Relaxed structures: ZnCrAlS4

In ZnCrAlS4, one Al atom in 4 was replaced by Si, Ga or Pb. All runs used one cell of 28 atoms, in which the atoms and the lattice relaxed.

ZnCrAlS4 (Imma), spin-polarized, relaxed in HISS:
{"group": "Imma", "cell": {"a": 7.045, "b": 7.066, "c": 9.985}, "sites": [["Al", "4c", 0.25, 0.25, 0.25], ["Cr", "4a", 0, 0, 0], ["S", "8h", 0, 0.0203, 0.2406], ["S", "8i", 0.2314, 0.25, 0.0106], ["Zn", "4e", 0, 0.25, 0.6261]]}

ZnCrAlS4 (Imma), spin-polarized, relaxed in HSE06:
{"group": "Imma", "cell": {"a": 7.071, "b": 7.093, "c": 10.02}, "sites": [["Al", "4c", 0.25, 0.25, 0.25], ["Cr", "4a", 0, 0, 0], ["S", "8h", 0, 0.0204, 0.2401], ["S", "8i", 0.2305, 0.25, 0.0105], ["Zn", "4e", 0, 0.25, 0.6262]]}

Si substituting for Al in ZnCrAlS4 (Imma), 1 in 4, spin-polarized, relaxed in r2SCAN:
{"group": "P2/m", "cell": {"a": 7.065, "b": 7.055, "c": 9.989, "beta": 90.38}, "sites": [["Al", "1a", 0, 0, 0], ["Al", "1f", 0, 0.5, 0.5], ["Al", "1h", 0.5, 0.5, 0.5], ["Cr", "4o", 0.2498, 0.2493, 0.2493], ["S", "2m", 0.018, 0, 0.2387], ["S", "2m", 0.4801, 0, 0.2361], ["S", "2n", 0.0181, 0.5, 0.2598], ["S", "2n", 0.4803, 0.5, 0.2603], ["S", "4o", 0.2503, 0.2679, 0.4906], ["S", "4o", 0.2525, 0.2307, 0.0103], ["Si", "1d", 0.5, 0, 0], ["Zn", "2m", 0.2487, 0, 0.6257], ["Zn", "2n", 0.2528, 0.5, 0.8733]]}

Si substituting for Al in ZnCrAlS4 (Imma), 1 in 4, spin-polarized, relaxed in PBEsol:
{"group": "P2/m", "cell": {"a": 7.01, "b": 6.973, "c": 9.888, "beta": 90.46}, "sites": [["Al", "1a", 0, 0, 0], ["Al", "1f", 0, 0.5, 0.5], ["Al", "1h", 0.5, 0.5, 0.5], ["Cr", "4o", 0.2498, 0.249, 0.249], ["S", "2m", 0.0205, 0, 0.2396], ["S", "2m", 0.478, 0, 0.2353], ["S", "2n", 0.0204, 0.5, 0.2581], ["S", "2n", 0.4773, 0.5, 0.2592], ["S", "4o", 0.2504, 0.2662, 0.4888], ["S", "4o", 0.2546, 0.2309, 0.0115], ["Si", "1d", 0.5, 0, 0], ["Zn", "2m", 0.2485, 0, 0.6267], ["Zn", "2n", 0.2541, 0.5, 0.8723]]}

Si substituting for Al in ZnCrAlS4 (Imma), 1 in 4, spin-polarized, relaxed in r2SCAN+rVV10:
{"group": "P2/m", "cell": {"a": 7.042, "b": 7.029, "c": 9.958, "beta": 90.4}, "sites": [["Al", "1a", 0, 0, 0], ["Al", "1f", 0, 0.5, 0.5], ["Al", "1h", 0.5, 0.5, 0.5], ["Cr", "4o", 0.2498, 0.2493, 0.2493], ["S", "2m", 0.0177, 0, 0.2389], ["S", "2m", 0.4804, 0, 0.2361], ["S", "2n", 0.0177, 0.5, 0.2595], ["S", "2n", 0.4805, 0.5, 0.2601], ["S", "4o", 0.2503, 0.2674, 0.4906], ["S", "4o", 0.2527, 0.2311, 0.0102], ["Si", "1d", 0.5, 0, 0], ["Zn", "2m", 0.2487, 0, 0.6258], ["Zn", "2n", 0.2531, 0.5, 0.8734]]}

Si substituting for Al in ZnCrAlS4 (Imma), 1 in 4, spin-polarized, relaxed in HISS:
{"group": "P2/m", "cell": {"a": 7.035, "b": 7.053, "c": 9.974, "beta": 90.4}, "sites": [["Al", "1a", 0, 0, 0], ["Al", "1f", 0, 0.5, 0.5], ["Al", "1h", 0.5, 0.5, 0.5], ["Cr", "4o", 0.2498, 0.2496, 0.2494], ["S", "2m", 0.0179, 0, 0.2382], ["S", "2m", 0.4795, 0, 0.2368], ["S", "2n", 0.0178, 0.5, 0.2609], ["S", "2n", 0.4807, 0.5, 0.2609], ["S", "4o", 0.2503, 0.2695, 0.4905], ["S", "4o", 0.2516, 0.2299, 0.0104], ["Si", "1d", 0.5, 0, 0], ["Zn", "2m", 0.2495, 0, 0.6245], ["Zn", "2n", 0.2517, 0.5, 0.875]]}

Si substituting for Al in ZnCrAlS4 (Imma), 1 in 4, spin-polarized, relaxed in HSE06:
{"group": "P2/m", "cell": {"a": 7.063, "b": 7.075, "c": 10.004, "beta": 90.3}, "sites": [["Al", "1a", 0, 0, 0], ["Al", "1f", 0, 0.5, 0.5], ["Al", "1h", 0.5, 0.5, 0.5], ["Cr", "4o", 0.2499, 0.2494, 0.2493], ["S", "2m", 0.019, 0, 0.2385], ["S", "2m", 0.4784, 0, 0.237], ["S", "2n", 0.0194, 0.5, 0.2606], ["S", "2n", 0.4798, 0.5, 0.2605], ["S", "4o", 0.2503, 0.2696, 0.4896], ["S", "4o", 0.2515, 0.2298, 0.0113], ["Si", "1d", 0.5, 0, 0], ["Zn", "2m", 0.2496, 0, 0.6239], ["Zn", "2n", 0.2511, 0.5, 0.8753]]}

Ga substituting for Al in ZnCrAlS4 (Imma), 1 in 4, spin-polarized, relaxed in r2SCAN:
{"group": "P2/m", "cell": {"a": 7.082, "b": 7.088, "c": 10.028, "beta": 90.1}, "sites": [["Al", "1a", 0, 0, 0], ["Al", "1f", 0, 0.5, 0.5], ["Al", "1h", 0.5, 0.5, 0.5], ["Cr", "4o", 0.2488, 0.2503, 0.2508], ["Ga", "1d", 0.5, 0, 0], ["S", "2m", 0.0175, 0, 0.2405], ["S", "2m", 0.4791, 0, 0.2434], ["S", "2n", 0.0177, 0.5, 0.2606], ["S", "2n", 0.481, 0.5, 0.2599], ["S", "4o", 0.2466, 0.2331, 0.0106], ["S", "4o", 0.2498, 0.2695, 0.4908], ["Zn", "2m", 0.2502, 0, 0.6235], ["Zn", "2n", 0.2503, 0.5, 0.8756]]}

Ga substituting for Al in ZnCrAlS4 (Imma), 1 in 4, spin-polarized, relaxed in PBEsol:
{"group": "P2/m", "cell": {"a": 7.022, "b": 7.022, "c": 9.95, "beta": 90.15}, "sites": [["Al", "1a", 0, 0, 0], ["Al", "1f", 0, 0.5, 0.5], ["Al", "1h", 0.5, 0.5, 0.5], ["Cr", "4o", 0.2485, 0.2503, 0.2509], ["Ga", "1d", 0.5, 0, 0], ["S", "2m", 0.0192, 0, 0.2415], ["S", "2m", 0.4762, 0, 0.2444], ["S", "2n", 0.0195, 0.5, 0.2596], ["S", "2n", 0.4788, 0.5, 0.2589], ["S", "4o", 0.2465, 0.2344, 0.0124], ["S", "4o", 0.2498, 0.2682, 0.4894], ["Zn", "2m", 0.2506, 0, 0.6238], ["Zn", "2n", 0.2506, 0.5, 0.8756]]}

Ga substituting for Al in ZnCrAlS4 (Imma), 1 in 4, spin-polarized, relaxed in r2SCAN+rVV10:
{"group": "P2/m", "cell": {"a": 7.059, "b": 7.063, "c": 9.995, "beta": 90.1}, "sites": [["Al", "1a", 0, 0, 0], ["Al", "1f", 0, 0.5, 0.5], ["Al", "1h", 0.5, 0.5, 0.5], ["Cr", "4o", 0.2488, 0.2503, 0.2508], ["Ga", "1d", 0.5, 0, 0], ["S", "2m", 0.0172, 0, 0.2407], ["S", "2m", 0.4794, 0, 0.2436], ["S", "2n", 0.0174, 0.5, 0.2603], ["S", "2n", 0.4813, 0.5, 0.2596], ["S", "4o", 0.2467, 0.2334, 0.0104], ["S", "4o", 0.2498, 0.2691, 0.4909], ["Zn", "2m", 0.2502, 0, 0.6235], ["Zn", "2n", 0.2504, 0.5, 0.8756]]}

Ga substituting for Al in ZnCrAlS4 (Imma), 1 in 4, spin-polarized, relaxed in HISS:
{"group": "P2/m", "cell": {"a": 7.057, "b": 7.072, "c": 10.003, "beta": 90.08}, "sites": [["Al", "1a", 0, 0, 0], ["Al", "1f", 0, 0.5, 0.5], ["Al", "1h", 0.5, 0.5, 0.5], ["Cr", "4o", 0.2489, 0.2503, 0.2507], ["Ga", "1d", 0.5, 0, 0], ["S", "2m", 0.0178, 0, 0.2398], ["S", "2m", 0.4793, 0, 0.2423], ["S", "2n", 0.018, 0.5, 0.2613], ["S", "2n", 0.4808, 0.5, 0.2606], ["S", "4o", 0.247, 0.2316, 0.0104], ["S", "4o", 0.2499, 0.2707, 0.4907], ["Zn", "2m", 0.2501, 0, 0.6233], ["Zn", "2n", 0.2502, 0.5, 0.8757]]}

Ga substituting for Al in ZnCrAlS4 (Imma), 1 in 4, spin-polarized, relaxed in HSE06:
{"group": "P2/m", "cell": {"a": 7.085, "b": 7.099, "c": 10.041, "beta": 90.1}, "sites": [["Al", "1a", 0, 0, 0], ["Al", "1f", 0, 0.5, 0.5], ["Al", "1h", 0.5, 0.5, 0.5], ["Cr", "4o", 0.2488, 0.2503, 0.2509], ["Ga", "1d", 0.5, 0, 0], ["S", "2m", 0.0186, 0, 0.2398], ["S", "2m", 0.478, 0, 0.2428], ["S", "2n", 0.0188, 0.5, 0.2614], ["S", "2n", 0.4799, 0.5, 0.2606], ["S", "4o", 0.2465, 0.2318, 0.0111], ["S", "4o", 0.2498, 0.2708, 0.4903], ["Zn", "2m", 0.2502, 0, 0.6232], ["Zn", "2n", 0.2501, 0.5, 0.8757]]}

Pb substituting for Al in ZnCrAlS4 (Imma), 1 in 4, spin-polarized, relaxed in r2SCAN:
{"group": "P2/m", "cell": {"a": 7.203, "b": 7.136, "c": 10.134, "beta": 91.06}, "sites": [["Al", "1a", 0, 0, 0], ["Al", "1f", 0, 0.5, 0.5], ["Al", "1h", 0.5, 0.5, 0.5], ["Cr", "4o", 0.2417, 0.2516, 0.2551], ["Pb", "1d", 0.5, 0, 0], ["S", "2m", 0.012, 0, 0.2413], ["S", "2m", 0.4633, 0, 0.2664], ["S", "2n", 0.0138, 0.5, 0.2662], ["S", "2n", 0.4766, 0.5, 0.2607], ["S", "4o", 0.223, 0.2496, 0.0187], ["S", "4o", 0.248, 0.2726, 0.4924], ["Zn", "2m", 0.2497, 0, 0.6194], ["Zn", "2n", 0.2509, 0.5, 0.8713]]}

Pb substituting for Al in ZnCrAlS4 (Imma), 1 in 4, spin-polarized, relaxed in PBEsol:
{"group": "P2/m", "cell": {"a": 7.131, "b": 7.057, "c": 10.055, "beta": 91.39}, "sites": [["Al", "1a", 0, 0, 0], ["Al", "1f", 0, 0.5, 0.5], ["Al", "1h", 0.5, 0.5, 0.5], ["Cr", "4o", 0.2409, 0.2514, 0.2546], ["Pb", "1d", 0.5, 0, 0], ["S", "2m", 0.0129, 0, 0.2416], ["S", "2m", 0.4587, 0, 0.2665], ["S", "2n", 0.0144, 0.5, 0.2655], ["S", "2n", 0.4735, 0.5, 0.2597], ["S", "4o", 0.2222, 0.252, 0.0218], ["S", "4o", 0.2481, 0.271, 0.4909], ["Zn", "2m", 0.2501, 0, 0.6206], ["Zn", "2n", 0.2538, 0.5, 0.8714]]}

Pb substituting for Al in ZnCrAlS4 (Imma), 1 in 4, spin-polarized, relaxed in r2SCAN+rVV10:
{"group": "P2/m", "cell": {"a": 7.177, "b": 7.108, "c": 10.1, "beta": 91.1}, "sites": [["Al", "1a", 0, 0, 0], ["Al", "1f", 0, 0.5, 0.5], ["Al", "1h", 0.5, 0.5, 0.5], ["Cr", "4o", 0.2416, 0.2516, 0.255], ["Pb", "1d", 0.5, 0, 0], ["S", "2m", 0.0116, 0, 0.2413], ["S", "2m", 0.4636, 0, 0.2665], ["S", "2n", 0.0132, 0.5, 0.2659], ["S", "2n", 0.4767, 0.5, 0.2605], ["S", "4o", 0.2231, 0.2502, 0.0186], ["S", "4o", 0.248, 0.2722, 0.4925], ["Zn", "2m", 0.2494, 0, 0.6197], ["Zn", "2n", 0.252, 0.5, 0.871]]}

Pb substituting for Al in ZnCrAlS4 (Imma), 1 in 4, spin-polarized, relaxed in HISS:
{"group": "P2/m", "cell": {"a": 7.172, "b": 7.119, "c": 10.113, "beta": 90.92}, "sites": [["Al", "1a", 0, 0, 0], ["Al", "1f", 0, 0.5, 0.5], ["Al", "1h", 0.5, 0.5, 0.5], ["Cr", "4o", 0.242, 0.2517, 0.2553], ["Pb", "1d", 0.5, 0, 0], ["S", "2m", 0.0128, 0, 0.2406], ["S", "2m", 0.4646, 0, 0.2647], ["S", "2n", 0.0144, 0.5, 0.2667], ["S", "2n", 0.4767, 0.5, 0.2616], ["S", "4o", 0.224, 0.2475, 0.0177], ["S", "4o", 0.2482, 0.2736, 0.4921], ["Zn", "2m", 0.2495, 0, 0.6192], ["Zn", "2n", 0.2502, 0.5, 0.8712]]}

Pb substituting for Al in ZnCrAlS4 (Imma), 1 in 4, spin-polarized, relaxed in HSE06:
{"group": "P2/m", "cell": {"a": 7.202, "b": 7.144, "c": 10.15, "beta": 91.01}, "sites": [["Al", "1a", 0, 0, 0], ["Al", "1f", 0, 0.5, 0.5], ["Al", "1h", 0.5, 0.5, 0.5], ["Cr", "4o", 0.2417, 0.2517, 0.2553], ["Pb", "1d", 0.5, 0, 0], ["S", "2m", 0.0133, 0, 0.2406], ["S", "2m", 0.4627, 0, 0.2653], ["S", "2n", 0.015, 0.5, 0.2667], ["S", "2n", 0.4755, 0.5, 0.2616], ["S", "4o", 0.2232, 0.2479, 0.0189], ["S", "4o", 0.2482, 0.2738, 0.4918], ["Zn", "2m", 0.2497, 0, 0.6191], ["Zn", "2n", 0.2506, 0.5, 0.8713]]}
